Relaxed structures: Ni2GeSi

Films of Ni2GeSi with (010) faces were cut to different thicknesses. Each has the bulk's composition, and bare surfaces. Indices refer to the conventional cell of the ordered crystal (Pmc21). The in-plane lattice was held at the bulk's, and all atoms relaxed.

The (010) surface of Ni2GeSi (Pmc21), 5.6 Å film, relaxed in PBEsol (VASP):
8
Lattice="5.2236 0 0 0 3.3872 0 0 0 17.8999" pbc="T T F"
Ni 2.731 0 6.861
Ge 4.316 1.694 6.972
Si 0.897 0 8.113
Ni 2.503 1.694 8.63
Ni 5.114 1.694 9.27
Si 3.509 0 9.787
Ge 1.704 1.694 10.927
Ni 0.119 0 11.039

The (010) surface of Ni2GeSi (Pmc21), 16.9 Å film, relaxed in PBEsol (VASP):
24
Lattice="5.2236 0 0 0 3.3872 0 0 0 29.1798" pbc="T T F"
Ni 2.779 0 6.836
Ge 4.376 1.694 6.966
Si 0.943 0 8.071
Ni 2.571 1.694 8.625
Ni 5.143 1.694 9.287
Si 3.567 0 9.845
Ge 1.636 1.694 10.838
Ni 0 0 11.407
Ni 2.612 0 12.137
Ge 4.242 1.694 12.698
Si 0.944 0 13.677
Ni 2.528 1.694 14.252
Ni 5.14 1.694 14.928
Si 3.555 0 15.503
Ge 1.63 1.694 16.482
Ni 0 0 17.043
Ni 2.612 0 17.773
Ge 4.248 1.694 18.342
Si 0.955 0 19.335
Ni 2.531 1.694 19.892
Ni 5.182 1.694 20.555
Si 3.555 0 21.108
Ge 1.764 1.694 22.214
Ni 0.168 0 22.344
